Relaxed structures from a DFT study of H on As's site in AlAs (F-43m)

They can include metastable forms and reference structures, such as a clean host or a free molecule. Learned potentials proposed many of the starting structures, and made any amorphous part.

A periodic cell (Al64As63H, charge +2), relaxed in r2SCAN:
128
Lattice="-11.3574 0 11.3574 0 11.3574 11.3574 -11.3574 11.3574 0" pbc="T T T"
Al -2.843 0.028 2.83
Al -2.828 5.666 2.845
Al -5.641 8.456 2.861
Al -8.188 11.01 3.169
As -12.655 12.794 4.136
As -4.246 4.241 4.246
As -7.092 7.062 4.265
As -9.971 9.882 4.288
Al -14.155 14.189 5.636
Al -5.677 0.007 5.681
Al -5.667 5.639 5.69
Al -0.008 5.665 5.666
Al -14.194 8.531 5.675
Al -8.496 8.456 5.717
Al -2.841 8.487 5.68
Al -5.649 11.324 5.708
Al -11.349 11.386 5.682
Al -8.53 14.198 5.711
As -7.111 4.241 7.111
As -9.95 7.077 7.116
As -4.259 7.072 7.098
As -7.096 9.921 7.103
As -12.776 9.962 7.079
As -15.618 12.789 7.098
As -9.93 12.771 7.108
As -12.766 15.598 7.085
Al -8.528 0.028 8.514
Al -14.203 5.692 8.512
Al -8.512 5.666 8.53
Al -17.04 8.531 8.52
Al -11.357 8.543 8.505
Al -5.677 8.487 8.516
Al -0.023 8.456 8.48
Al -8.512 11.346 8.526
Al -2.869 11.325 8.488
Al -14.2 11.366 8.515
Al -11.36 14.188 8.523
Al -5.681 14.19 8.519
Al -14.208 16.995 8.507
Al -8.518 17.021 8.519
Al -17.081 14.189 8.561
As -12.803 7.144 9.912
As -7.105 7.089 9.944
As -9.936 9.939 9.937
As -4.263 9.921 9.935
As -15.637 9.962 9.939
As -12.777 12.771 9.938
As -7.093 12.772 9.932
As -15.631 15.598 9.949
As -9.93 15.599 9.933
As -12.784 18.418 9.931
As -9.987 4.272 9.951
As -18.582 12.795 10.061
Al -0.329 11.013 11.029
Al -11.383 5.747 11.331
Al -2.877 8.456 11.335
Al -11.367 16.991 11.348
Al -5.691 5.665 11.35
Al -14.21 8.543 11.357
Al -8.518 8.522 11.356
Al -5.687 11.346 11.351
Al -17.034 11.386 11.365
Al -11.357 11.355 11.358
Al -14.192 14.188 11.355
Al -8.518 14.179 11.357
Al -2.873 14.199 11.367
Al -5.68 17.022 11.357
Al -8.534 19.798 11.373
Al -8.644 2.943 11.48
As -12.764 4.272 12.726
As -18.429 9.882 12.743
As -15.6 7.077 12.764
As -9.939 7.109 12.776
As -12.779 9.939 12.778
As -7.098 9.939 12.775
As -15.608 12.771 12.784
As -9.938 12.77 12.777
As -4.269 12.771 12.769
H -21.294 13.738 12.773
As -18.472 15.629 12.825
As -12.783 15.599 12.784
As -7.094 15.6 12.769
As -15.634 18.434 12.789
As -9.938 18.396 12.777
As -12.803 21.24 12.811
Al -11.239 2.945 14.075
Al -8.494 5.747 14.22
Al -11.359 8.522 14.196
Al -5.667 8.542 14.196
Al -14.189 11.346 14.203
Al -8.519 11.355 14.195
Al -17.004 14.199 14.185
Al -11.358 14.179 14.196
Al -5.684 14.188 14.199
Al -14.195 17.021 14.197
Al -8.508 16.991 14.207
Al -11.341 19.798 14.182
As -12.771 7.088 15.609
As -15.612 9.921 15.618
As -9.94 9.939 15.616
As -18.43 12.803 15.642
As -12.784 12.772 15.621
As -7.099 12.771 15.615
As -21.247 15.629 15.601
As -15.62 15.617 15.626
As -9.946 15.6 15.621
As -12.783 18.449 15.622
As -18.433 18.501 15.64
As -15.598 21.32 15.614
Al -8.52 8.542 17.047
Al -11.364 11.346 17.027
Al -14.196 14.191 17.034
Al -8.516 14.188 17.031
Al -17.032 17.049 17.04
Al -11.357 17.022 17.035
As -9.946 12.771 18.445
As -21.284 18.433 18.438
As -12.779 9.921 18.451
As -15.617 12.777 18.455
As -18.446 15.616 18.452
As -12.789 15.618 18.457
As -15.618 18.476 18.455
As -18.46 21.319 18.474
Al -11.347 14.2 19.841
As -12.804 12.804 21.268
As -15.615 15.617 21.284
As -18.451 18.449 21.289
As -21.263 21.239 21.267

A periodic cell (Al64As63H), relaxed in r2SCAN:
128
Lattice="-11.3574 0 11.3574 0 11.3574 11.3574 -11.3574 11.3574 0" pbc="T T T"
Al -5.669 2.84 2.829
Al -8.515 5.693 2.842
Al -11.351 8.56 2.826
Al -14.168 11.353 2.819
Al -5.71 8.563 2.854
Al -8.54 11.415 3.127
As -4.231 4.247 4.246
As -12.697 12.746 4.202
As -7.085 7.098 4.27
As -9.945 9.873 4.358
Al -14.142 14.189 5.639
Al -11.363 5.71 5.656
Al -5.649 5.67 5.67
Al -14.206 8.533 5.679
Al -8.489 8.479 5.738
Al -11.366 11.337 5.719
Al -5.619 11.337 5.747
As -7.089 4.261 7.084
As -9.947 7.087 7.125
As -4.242 7.089 7.103
As -12.804 9.937 7.132
As -7.074 9.924 7.138
As -15.603 12.783 7.08
As -9.926 12.774 7.11
As -12.761 15.608 7.094
Al -5.688 2.845 8.517
Al -14.214 5.704 8.516
Al -8.507 5.669 8.516
Al -17.053 8.542 8.525
Al -11.366 8.518 8.537
Al -5.652 8.498 8.548
Al -14.22 11.366 8.54
Al -8.508 11.355 8.534
Al -11.347 14.193 8.527
Al -5.672 14.214 8.541
Al -14.182 17.032 8.523
As -9.984 4.279 9.894
As -7.097 7.081 9.95
As -9.936 9.937 9.947
As -18.515 12.787 9.945
As -12.777 12.78 9.945
As -7.092 12.784 9.949
As -15.616 15.609 9.938
As -9.934 15.627 9.947
As -12.762 18.467 9.939
As -12.803 7.113 9.953
As -4.237 9.944 9.951
As -15.661 9.968 9.968
Al -8.798 2.699 11.33
Al -11.195 0.341 11.375
Al -14.185 2.874 11.354
Al -17.049 5.719 11.37
Al -11.383 5.671 11.356
Al -14.224 8.536 11.367
Al -8.519 8.51 11.363
Al -19.904 8.594 11.387
Al -17.09 11.392 11.387
Al -11.358 11.358 11.365
Al -5.667 11.363 11.365
Al -14.196 14.198 11.365
Al -8.514 14.206 11.366
Al -17.074 16.981 11.364
Al -11.35 17.048 11.366
Al -14.134 19.924 11.368
As -18.577 15.492 12.73
As -12.653 21.428 12.732
As -12.674 4.165 12.804
As -15.62 7.113 12.804
As -9.938 7.084 12.771
As -12.781 9.94 12.781
As -7.095 9.938 12.774
As -15.623 12.784 12.784
As -9.938 12.784 12.779
As -4.241 12.788 12.77
As -12.78 15.63 12.779
As -7.095 15.632 12.781
As -15.616 18.46 12.752
As -9.935 18.479 12.783
As -18.559 10.059 12.853
Al -22.448 13.921 14.041
H -21.049 12.618 14.15
Al -14.149 5.638 14.179
Al -11.35 8.511 14.187
Al -5.673 8.511 14.187
Al -14.198 11.361 14.2
Al -8.516 11.358 14.192
Al -17.059 14.198 14.188
Al -11.359 14.206 14.194
Al -19.872 17.001 14.179
Al -14.205 17.054 14.191
As -12.757 7.077 15.606
As -15.601 9.934 15.631
As -9.939 9.939 15.608
As -12.782 12.789 15.613
As -7.096 12.785 15.607
As -21.27 15.538 15.561
As -15.64 15.636 15.598
As -9.941 15.633 15.611
As -18.462 18.446 15.594
As -12.786 18.493 15.594
As -15.608 21.302 15.594
As -18.361 12.802 15.735
Al -14.176 8.496 17.032
Al -8.52 8.509 17.02
Al -11.357 11.364 17.026
Al -5.67 11.363 17.019
Al -14.216 14.211 17.016
Al -8.52 14.204 17.024
Al -22.697 16.99 17.001
Al -17.044 17.051 17.038
Al -19.85 14.217 17.076
As -12.77 9.938 18.448
As -9.945 12.792 18.44
As -12.812 15.663 18.412
As -21.297 18.453 18.445
As -18.455 21.298 18.428
As -15.59 12.799 18.489
As -18.449 15.653 18.493
As -15.634 18.482 18.457
Al -8.518 11.355 19.847
Al -11.394 14.237 19.813
Al -11.348 8.545 19.887
Al -14.177 11.357 19.881
Al -19.878 17.072 19.901
As -12.789 12.832 21.256
As -15.626 15.656 21.313
As -18.48 18.515 21.329
As -21.309 21.381 21.321

A periodic cell (Al64As63H, charge -2), relaxed in r2SCAN:
128
Lattice="-11.3574 0 11.3574 0 11.3574 11.3574 -11.3574 11.3574 0" pbc="T T T"
Al -8.534 8.576 0.054
Al -5.653 2.824 2.833
Al -8.515 5.678 2.842
Al -11.349 8.529 2.864
Al -14.153 11.386 2.898
Al -8.797 11.64 2.914
As -12.607 12.815 4.112
As -4.208 4.227 4.236
As -7.087 7.09 4.259
As -9.946 9.922 4.305
Al -5.64 5.649 5.644
Al -14.11 14.108 5.591
Al -8.515 2.84 5.682
Al -11.363 5.691 5.69
Al -14.208 8.536 5.71
Al -8.523 8.509 5.675
Al -17.041 11.364 5.717
Al -11.414 11.357 5.656
As -12.751 15.58 7.048
As -7.081 4.26 7.086
As -9.946 7.116 7.105
As -4.244 7.081 7.079
As -7.092 9.935 7.09
As -12.802 9.952 7.141
As -15.625 12.801 7.118
As -9.93 12.772 7.072
Al -11.353 2.857 8.52
Al -14.204 5.696 8.545
Al -8.515 5.689 8.49
Al -11.373 8.523 8.536
Al -5.672 8.51 8.501
Al -14.239 11.361 8.549
Al -8.52 11.362 8.504
Al -11.345 14.18 8.498
Al -14.172 16.998 8.474
Al -8.537 0.051 8.59
Al -17.054 8.542 8.557
Al -17.098 14.182 8.578
As -9.936 4.311 9.893
As -7.087 7.1 9.926
As -9.931 9.942 9.943
As -4.256 9.93 9.924
As -12.777 12.779 9.942
As -7.094 12.775 9.939
As -15.605 15.615 9.922
As -9.938 15.612 9.937
As -12.778 18.436 9.917
As -12.794 7.119 9.967
As -15.674 9.977 9.997
As -18.601 12.875 10.086
Al -0.177 11.329 11.302
Al -14.195 19.86 11.347
Al -14.141 2.875 11.39
Al -11.392 5.636 11.364
Al -17.033 5.697 11.371
Al -14.233 8.525 11.377
Al -8.515 8.506 11.361
Al -17.139 11.396 11.408
Al -11.361 11.354 11.362
Al -5.66 11.361 11.361
Al -14.203 14.195 11.363
Al -8.513 14.198 11.36
Al -11.357 17.033 11.357
Al -16.995 17.061 11.35
Al -8.762 2.99 11.633
H -22.226 12.443 12.265
As -12.57 4.071 12.827
As -15.607 7.083 12.811
As -9.92 7.07 12.77
As -12.775 9.932 12.784
As -7.091 9.941 12.777
As -15.629 12.787 12.788
As -9.937 12.778 12.783
As -4.229 12.769 12.775
As -12.783 15.623 12.785
As -7.092 15.612 12.783
As -18.384 15.691 12.784
As -15.606 18.479 12.787
As -9.947 18.454 12.787
As -12.82 21.257 12.797
As -18.596 10.066 12.873
Al -21.75 13.689 13.595
Al -14.092 5.556 14.118
Al -11.34 8.487 14.182
Al -17.09 8.559 14.172
Al -14.204 11.357 14.193
Al -8.512 11.355 14.203
Al -17.042 14.219 14.217
Al -11.36 14.2 14.202
Al -19.835 17.035 14.238
Al -14.197 17.051 14.212
Al -17.023 19.898 14.218
As -21.257 15.499 15.493
As -12.752 7.04 15.579
As -15.614 9.921 15.606
As -9.936 9.931 15.614
As -12.782 12.781 15.619
As -7.092 12.776 15.621
As -15.615 15.641 15.637
As -9.942 15.622 15.624
As -18.441 18.498 15.649
As -12.788 18.472 15.636
As -15.619 21.318 15.643
As -18.424 12.788 15.651
Al -22.654 16.933 16.936
Al -14.179 8.471 16.988
Al -17.027 11.358 17.025
Al -11.356 11.352 17.032
Al -19.846 14.233 17.03
Al -14.198 14.21 17.043
Al -17.036 17.06 17.065
Al -19.874 19.893 17.07
As -12.783 9.912 18.424
As -15.629 12.787 18.445
As -21.305 18.421 18.425
As -9.943 12.78 18.455
As -18.445 15.641 18.494
As -12.788 15.635 18.466
As -15.628 18.481 18.492
As -18.482 21.332 18.509
Al -14.22 11.345 19.824
Al -11.355 8.501 19.856
Al -17.024 14.21 19.894
Al -19.874 17.06 19.896
As -12.847 12.789 21.217
As -15.61 15.624 21.323
As -18.479 18.491 21.34
As -21.338 21.311 21.317

A periodic cell (Al64As63H, charge -1, atomic moments summing to 0.3 μB), relaxed in r2SCAN:
128
Lattice="-11.3574 0 11.3574 0 11.3574 11.3574 -11.3574 11.3574 0" pbc="T T T"
Al -11.229 11.272 0.119
Al -5.69 8.503 2.84
Al -14.131 11.364 2.83
As -12.579 12.828 4.062
As -4.237 4.244 4.246
As -9.934 9.906 4.243
As -7.093 7.065 4.265
Al -11.345 11.364 5.614
Al -14.107 14.165 5.587
Al -5.669 5.643 5.688
Al -14.191 8.517 5.681
Al -8.517 8.501 5.669
Al -2.842 8.509 5.68
Al -17.022 11.356 5.692
As -7.111 4.245 7.121
As -9.942 7.09 7.107
As -4.259 7.08 7.099
As -7.098 9.925 7.091
As -12.774 9.968 7.072
As -15.617 12.806 7.098
As -9.928 12.77 7.071
As -12.764 15.596 7.076
Al -14.191 5.675 8.523
Al -8.531 5.664 8.548
Al -17.034 8.517 8.524
Al -11.359 8.542 8.499
Al -5.677 8.51 8.516
Al -14.207 11.361 8.508
Al -8.514 11.356 8.503
Al -11.348 14.176 8.5
Al -14.21 16.992 8.506
Al -8.507 17.008 8.505
Al -11.361 19.833 8.508
Al -11.348 2.83 8.577
Al -19.883 11.363 8.582
Al -2.797 11.353 8.559
Al -17.129 14.165 8.608
As -12.797 7.146 9.918
As -7.099 7.098 9.943
As -9.932 9.945 9.935
As -4.251 9.922 9.941
As -15.644 9.969 9.942
As -12.78 12.774 9.934
As -7.086 12.77 9.931
As -9.935 15.596 9.93
As -12.786 18.412 9.929
As -9.939 4.265 9.987
As -15.64 15.595 9.951
As -18.654 12.828 10.136
Al -11.385 5.714 11.33
Al -8.5 19.838 11.347
Al -14.134 2.83 11.368
Al -14.216 8.542 11.356
Al -8.518 8.519 11.364
Al -17.103 11.365 11.371
Al -11.359 11.356 11.355
Al -5.66 11.356 11.359
Al -14.214 14.176 11.367
Al -8.509 14.183 11.353
Al -17.071 17.008 11.372
Al -11.356 17.01 11.358
Al -5.657 17.01 11.356
Al -14.205 19.835 11.353
Al -20.265 14.181 11.757
H -21.343 11.505 12.725
As -12.721 4.259 12.779
As -15.607 7.09 12.774
As -9.934 7.102 12.78
As -18.478 9.912 12.785
As -12.779 9.944 12.783
As -7.089 9.944 12.778
As -15.643 12.77 12.787
As -9.935 12.773 12.779
As -4.229 12.771 12.773
As -18.5 15.614 12.796
As -12.784 15.596 12.779
As -7.088 15.597 12.778
As -15.632 18.43 12.787
As -9.938 18.432 12.776
As -12.788 21.233 12.778
Al -22.305 14.178 13.817
Al -20.042 11.379 14.042
Al -14.165 5.662 14.184
Al -11.351 8.519 14.196
Al -14.211 11.355 14.201
Al -8.511 11.356 14.203
Al -17.082 14.186 14.209
Al -11.362 14.183 14.205
Al -5.66 14.178 14.192
Al -14.21 17.007 14.207
Al -8.518 17.014 14.196
Al -19.839 17.075 14.232
Al -11.368 19.837 14.213
Al -17.011 19.897 14.203
As -12.772 7.098 15.616
As -15.624 9.925 15.617
As -9.937 9.944 15.625
As -18.512 12.722 15.561
As -12.783 12.769 15.628
As -7.09 12.773 15.624
As -21.273 15.618 15.576
As -15.629 15.591 15.627
As -9.937 15.597 15.626
As -12.789 18.42 15.635
As -18.425 18.503 15.646
As -15.583 21.322 15.617
Al -17.058 11.362 17.014
Al -19.862 14.186 16.992
Al -22.7 17.01 17.002
Al -17.029 17.033 17.042
Al -11.356 11.355 17.055
Al -14.202 14.184 17.057
Al -8.522 14.178 17.055
Al -11.358 17.01 17.056
Al -19.868 19.896 17.06
As -18.443 15.592 18.444
As -21.284 18.429 18.44
As -12.773 9.921 18.463
As -15.604 12.742 18.468
As -9.941 12.77 18.485
As -12.771 15.592 18.484
As -15.611 18.457 18.461
As -18.453 21.321 18.487
Al -17.013 14.184 19.87
As -15.586 15.591 21.301
As -18.436 18.42 21.284
As -21.292 21.228 21.279
As -12.694 12.718 21.377

A periodic cell (Al64As63H, charge +1, atomic moments summing to 0.3 μB), relaxed in r2SCAN:
128
Lattice="-11.3574 0 11.3574 0 11.3574 11.3574 -11.3574 11.3574 0" pbc="T T T"
Al -2.831 2.84 0.009
Al -5.683 5.696 0.014
Al -8.538 8.556 0.026
Al -8.517 5.683 2.838
Al -11.355 8.521 2.834
Al -5.724 8.568 2.845
Al -11.207 14.034 2.9
Al -8.62 11.483 3.011
As -4.238 4.246 4.247
As -7.102 7.107 4.257
As -9.97 9.928 4.301
As -12.745 12.718 4.259
Al -5.658 5.684 5.654
Al -14.203 8.518 5.689
Al -8.505 8.517 5.691
Al -11.37 11.326 5.746
Al -5.662 11.349 5.702
Al -14.167 14.197 5.661
Al -8.484 14.217 5.744
Al -11.352 17.014 5.667
As -7.09 4.266 7.071
As -9.948 7.108 7.092
As -4.251 7.095 7.088
As -12.802 9.919 7.145
As -7.093 9.937 7.109
As -15.598 12.767 7.081
As -9.93 12.776 7.113
As -12.765 15.607 7.093
Al -5.655 2.857 8.479
Al -14.203 5.685 8.529
Al -8.499 5.701 8.478
Al -2.831 5.677 8.505
Al -17.046 8.528 8.533
Al -11.357 8.507 8.545
Al -5.667 8.511 8.514
Al -2.856 11.343 8.485
Al -14.209 11.359 8.55
Al -8.511 11.355 8.531
Al -11.35 14.196 8.528
Al -5.667 14.2 8.546
Al -8.52 17.058 8.55
As -9.982 4.291 9.877
As -7.098 7.094 9.933
As -9.934 9.937 9.946
As -4.255 9.94 9.933
As -18.441 12.747 9.891
As -12.774 12.781 9.946
As -7.095 12.777 9.949
As -15.609 15.613 9.929
As -9.937 15.621 9.948
As -12.772 18.455 9.93
As -12.782 7.088 9.963
As -15.643 9.948 9.969
Al -8.403 2.981 11.132
Al -5.675 5.672 11.339
Al -2.823 8.527 11.34
Al -11.357 5.674 11.381
Al -14.207 8.519 11.371
Al -8.511 8.519 11.357
Al -17.052 11.372 11.394
Al -11.354 11.358 11.364
Al -5.675 11.353 11.358
Al -14.188 14.202 11.359
Al -8.515 14.199 11.364
Al -11.358 17.038 11.359
As -12.658 4.139 12.802
As -15.62 7.106 12.8
As -9.933 7.101 12.776
As -12.776 9.938 12.777
As -7.092 9.934 12.778
As -18.58 10.071 12.823
As -15.608 12.784 12.781
As -9.936 12.78 12.779
As -4.255 12.778 12.775
As -18.479 15.586 12.782
As -12.78 15.627 12.781
As -7.097 15.622 12.779
As -15.613 18.457 12.762
As -9.94 18.464 12.778
As -12.74 21.334 12.764
H -21.187 12.73 13.921
Al -14.15 5.635 14.189
Al -8.521 5.688 14.195
Al -11.356 8.519 14.196
Al -2.846 11.348 14.185
Al -14.191 11.355 14.2
Al -8.515 11.357 14.191
Al -17.019 14.188 14.204
Al -11.356 14.201 14.191
Al -5.676 14.197 14.192
Al -14.198 17.043 14.195
Al -17.031 19.871 14.191
As -12.761 7.079 15.606
As -15.62 9.945 15.617
As -9.934 9.938 15.608
As -12.78 12.787 15.609
As -7.095 12.778 15.608
As -21.247 15.583 15.616
As -15.624 15.631 15.614
As -9.941 15.627 15.609
As -18.45 18.451 15.61
As -12.784 18.473 15.609
As -15.612 21.29 15.611
As -18.425 12.815 15.675
Al -14.194 8.503 17.015
Al -8.518 8.514 17.025
Al -11.363 11.355 17.015
Al -5.678 11.356 17.022
Al -14.203 14.2 17.026
Al -8.515 14.203 17.013
Al -17.036 17.044 17.048
Al -11.361 17.047 17.021
As -12.781 9.935 18.432
As -9.942 12.785 18.426
As -12.794 15.64 18.437
As -21.287 18.447 18.446
As -18.452 21.292 18.443
As -15.619 12.792 18.456
As -18.436 15.648 18.505
As -15.624 18.466 18.471
Al -8.535 11.353 19.827
Al -11.378 14.195 19.817
Al -11.37 8.512 19.852
As -12.814 12.808 21.239
As -15.609 15.631 21.321
As -18.466 18.493 21.329
As -21.293 21.31 21.275
Al -11.404 11.385 22.605

A periodic cell (Al64As63H, charge +2), relaxed in r2SCAN:
128
Lattice="-11.3574 0 11.3574 0 11.3574 11.3574 -11.3574 11.3574 0" pbc="T T T"
Al -2.868 2.864 0.025
Al -2.829 5.67 2.846
Al -2.859 0.028 2.851
Al -5.645 8.48 2.856
Al -8.231 11.074 3.137
As -12.73 12.785 4.211
As -4.254 4.253 4.252
As -7.096 7.086 4.26
As -9.976 9.909 4.282
Al -2.814 2.843 5.653
Al -5.666 5.666 5.679
Al -0.007 5.669 5.668
Al -14.196 8.523 5.677
Al -8.498 8.485 5.705
Al -2.837 8.504 5.678
Al -5.652 11.341 5.706
Al -11.369 11.386 5.698
Al -8.544 14.22 5.706
As -7.101 4.253 7.096
As -9.949 7.095 7.099
As -4.257 7.092 7.097
As -12.774 9.941 7.091
As -7.098 9.936 7.102
As -15.6 12.772 7.082
As -9.934 12.777 7.106
As -12.77 15.61 7.093
Al -5.654 2.848 8.494
Al -14.201 5.686 8.517
Al -8.504 5.695 8.498
Al -2.838 5.666 8.506
Al -17.035 8.521 8.517
Al -11.355 8.529 8.518
Al -5.673 8.506 8.514
Al -0.015 8.481 8.485
Al -2.866 11.342 8.492
Al -14.189 11.358 8.516
Al -8.516 11.356 8.526
Al -11.358 14.196 8.521
Al -5.685 14.197 8.523
Al -8.52 17.03 8.519
As -9.989 4.284 9.918
As -12.782 7.112 9.926
As -7.101 7.098 9.94
As -15.615 9.94 9.934
As -9.934 9.938 9.935
As -4.262 9.936 9.937
As -18.457 12.742 9.939
As -12.771 12.771 9.935
As -7.095 12.776 9.935
As -15.613 15.61 9.94
As -9.931 15.609 9.934
As -12.776 18.444 9.936
Al -8.299 3.099 11.137
Al -0.294 11.08 11.075
Al -5.658 5.695 11.342
Al -2.864 8.486 11.338
Al -14.177 14.195 11.348
Al -11.361 17.009 11.346
Al -11.384 5.718 11.376
Al -14.194 8.523 11.359
Al -8.517 8.526 11.357
Al -16.989 11.366 11.367
Al -11.351 11.356 11.357
Al -5.686 11.356 11.356
Al -8.517 14.188 11.357
Al -5.68 17.03 11.36
Al -8.528 19.818 11.367
As -18.437 9.914 12.741
As -12.761 4.253 12.774
As -15.604 7.087 12.77
As -9.937 7.111 12.775
As -12.773 9.937 12.772
As -7.095 9.938 12.773
As -15.587 12.773 12.778
As -9.934 12.773 12.774
As -4.267 12.777 12.773
As -18.438 15.64 12.828
As -12.774 15.61 12.779
As -7.095 15.609 12.771
As -9.934 18.418 12.774
As -15.616 18.451 12.789
As -12.799 21.267 12.816
H -21.649 13.3 13.12
Al -22.643 14.178 14.121
Al -8.538 5.717 14.221
Al -11.359 8.524 14.198
Al -5.679 8.529 14.194
Al -14.177 11.345 14.202
Al -8.517 11.356 14.191
Al -16.984 14.184 14.187
Al -11.35 14.186 14.19
Al -5.682 14.196 14.198
Al -14.188 17.027 14.193
Al -8.505 17.009 14.201
Al -11.341 19.818 14.182
As -12.773 7.098 15.612
As -15.612 9.937 15.618
As -9.933 9.938 15.611
As -18.432 12.821 15.645
As -12.776 12.779 15.615
As -7.096 12.772 15.61
As -21.293 15.608 15.598
As -15.614 15.621 15.621
As -9.94 15.611 15.614
As -18.446 18.469 15.62
As -12.778 18.454 15.618
As -15.61 21.298 15.613
Al -8.52 8.523 17.032
Al -11.362 11.345 17.017
Al -5.677 11.358 17.028
Al -14.192 14.192 17.031
Al -8.508 14.196 17.017
Al -17.036 17.043 17.038
Al -11.353 17.028 17.028
As -9.939 12.774 18.426
As -21.288 18.444 18.442
As -12.777 9.937 18.452
As -15.617 12.789 18.456
As -18.45 15.621 18.456
As -12.783 15.622 18.452
As -15.616 18.463 18.453
As -18.453 21.297 18.454
Al -8.529 11.366 19.828
Al -11.349 14.186 19.823
As -12.806 12.823 21.271
As -15.619 15.622 21.288
As -18.452 18.454 21.29
As -21.259 21.273 21.278

A periodic cell (Al64As63H, charge +2), relaxed in r2SCAN:
128
Lattice="-11.3574 0 11.3574 0 11.3574 11.3574 -11.3574 11.3574 0" pbc="T T T"
Al -2.867 2.865 0.026
Al -5.682 2.84 2.842
Al -2.827 5.667 2.846
Al -2.863 0.029 2.856
Al -5.645 8.483 2.856
Al -8.236 11.082 3.134
As -12.743 12.784 4.226
As -4.255 4.254 4.254
As -7.096 7.09 4.26
As -9.977 9.915 4.284
Al -2.82 2.845 5.662
Al -5.666 5.67 5.678
Al -0.006 5.667 5.667
Al -14.196 8.523 5.68
Al -8.498 8.491 5.704
Al -2.836 8.504 5.677
Al -5.651 11.342 5.705
Al -11.372 11.386 5.705
Al -8.544 14.221 5.707
As -7.101 4.256 7.096
As -9.947 7.098 7.098
As -4.256 7.094 7.098
As -12.775 9.939 7.097
As -7.096 9.94 7.103
As -15.602 12.772 7.086
As -9.933 12.779 7.108
As -12.77 15.611 7.096
Al -5.652 2.852 8.493
Al -14.2 5.686 8.518
Al -8.502 5.7 8.497
Al -2.837 5.67 8.507
Al -17.035 8.52 8.518
Al -11.353 8.528 8.521
Al -5.671 8.51 8.514
Al -0.016 8.484 8.487
Al -2.864 11.343 8.492
Al -14.189 11.359 8.52
Al -8.516 11.358 8.527
Al -11.358 14.198 8.523
Al -5.684 14.197 8.524
Al -8.52 17.031 8.52
As -9.986 4.286 9.917
As -12.78 7.109 9.93
As -7.099 7.102 9.94
As -15.614 9.937 9.935
As -9.934 9.939 9.937
As -4.262 9.94 9.938
As -18.449 12.74 9.933
As -12.77 12.773 9.937
As -7.096 12.777 9.936
As -15.612 15.613 9.941
As -9.931 15.611 9.936
As -12.776 18.447 9.938
Al -8.274 3.113 11.114
Al -0.291 11.087 11.08
Al -5.656 5.699 11.342
Al -2.862 8.492 11.339
Al -14.176 14.198 11.349
Al -11.36 17.013 11.347
Al -11.38 5.714 11.38
Al -14.192 8.521 11.361
Al -8.516 8.528 11.358
Al -16.986 11.365 11.369
Al -11.35 11.357 11.358
Al -5.686 11.358 11.357
Al -8.517 14.19 11.358
Al -5.679 17.031 11.361
Al -8.527 19.821 11.368
As -18.438 9.918 12.742
As -12.757 4.247 12.778
As -15.603 7.086 12.773
As -9.936 7.111 12.776
As -12.771 9.937 12.773
As -7.095 9.939 12.775
As -15.585 12.775 12.778
As -9.934 12.775 12.775
As -4.267 12.779 12.774
As -18.435 15.643 12.826
As -12.774 15.613 12.78
As -7.095 15.611 12.772
As -9.934 18.421 12.776
As -15.614 18.456 12.788
As -12.799 21.273 12.819
H -21.678 13.239 13.156
Al -22.653 14.163 14.134
Al -8.54 5.714 14.22
Al -11.358 8.523 14.199
Al -5.68 8.528 14.196
Al -14.175 11.346 14.202
Al -8.517 11.357 14.191
Al -16.982 14.186 14.187
Al -11.35 14.189 14.191
Al -14.188 17.031 14.193
Al -8.505 17.012 14.202
Al -11.341 19.823 14.183
As -12.772 7.097 15.612
As -15.61 9.938 15.617
As -9.933 9.938 15.611
As -18.431 12.824 15.645
As -12.775 12.781 15.614
As -7.096 12.773 15.611
As -21.295 15.604 15.596
As -15.612 15.624 15.621
As -9.939 15.614 15.615
As -18.447 18.466 15.62
As -12.778 18.457 15.618
As -15.614 21.297 15.617
Al -8.52 8.521 17.032
Al -11.362 11.346 17.016
Al -5.679 11.36 17.03
Al -14.191 14.194 17.031
Al -8.508 14.198 17.017
Al -17.036 17.043 17.039
Al -11.352 17.032 17.029
As -9.938 12.776 18.425
As -21.289 18.444 18.444
As -12.777 9.939 18.451
As -15.616 12.79 18.456
As -18.45 15.621 18.457
As -12.782 15.624 18.451
As -15.616 18.463 18.455
As -18.453 21.296 18.454
Al -8.529 11.366 19.826
Al -11.347 14.188 19.821
As -12.804 12.826 21.271
As -15.619 15.622 21.289
As -18.452 18.455 21.292
As -21.259 21.276 21.279

A periodic cell (Al27As26H, charge +2), relaxed in r2SCAN:
54
Lattice="-8.5181 0 8.5181 0 8.5181 8.5181 -8.5181 8.5181 0" pbc="T T T"
Al -2.844 5.684 2.855
Al -0.275 3.101 3.079
Al -5.382 8.23 3.144
As -4.277 4.266 4.249
As -7.151 7.095 4.27
As -9.969 9.904 4.268
Al -2.85 2.874 5.68
Al -5.672 5.684 5.682
Al -0.016 5.721 5.72
Al -8.513 8.546 5.72
Al -2.801 8.511 5.726
Al -5.695 11.35 5.714
As -7.164 4.286 7.07
As -9.957 7.113 7.084
As -4.269 7.107 7.105
As -12.778 9.903 7.078
As -7.102 9.949 7.118
As -9.941 12.785 7.106
Al -5.456 3.095 8.255
Al -8.526 5.732 8.52
Al -2.808 5.722 8.512
Al -11.324 8.542 8.529
Al -5.683 8.524 8.525
Al -2.883 11.345 8.492
Al -8.523 11.367 8.524
Al -5.72 14.188 8.5
Al -8.477 0.104 8.563
H -16.058 9.62 9.483
As -9.975 4.283 9.881
As -12.775 7.094 9.893
As -7.109 7.116 9.935
As -9.931 9.947 9.943
As -4.28 9.956 9.933
As -7.111 12.788 9.934
As -9.913 15.673 9.941
As -12.767 12.799 9.969
Al -5.7 5.713 11.345
Al -2.882 8.516 11.327
Al -5.7 11.363 11.346
Al -8.543 14.19 11.325
Al -8.521 8.524 11.36
Al -11.331 11.353 11.351
As -9.94 7.108 12.776
As -12.744 9.973 12.818
As -7.114 9.954 12.765
As -15.594 12.801 12.799
As -9.956 12.802 12.769
As -12.795 15.628 12.767
Al -5.717 8.516 14.163
Al -8.553 11.348 14.161
Al -11.38 14.21 14.182
As -9.929 9.965 15.632
As -12.792 12.8 15.606
As -15.622 15.67 15.647
